Relaxed structures: K2S

In K2S, every K atom was replaced by Li, Na, Rb or Cs. Each began in the structure of K2S, and the atoms and the lattice relaxed within its symmetry.

Cs2S (Fm-3m), relaxed in PBE (VASP):
{"group": "Fm-3m", "cell": {"a": 8.228}, "sites": [["Cs", "8c", 0.25, 0.25, 0.25], ["S", "4a", 0, 0, 0]]}

Rb2S (Fm-3m), held on the lattice of K2S, relaxed in PBE (VASP):
{"group": "Fm-3m", "cell": {"a": 7.467}, "sites": [["Rb", "8c", 0.25, 0.25, 0.25], ["S", "4a", 0, 0, 0]]}
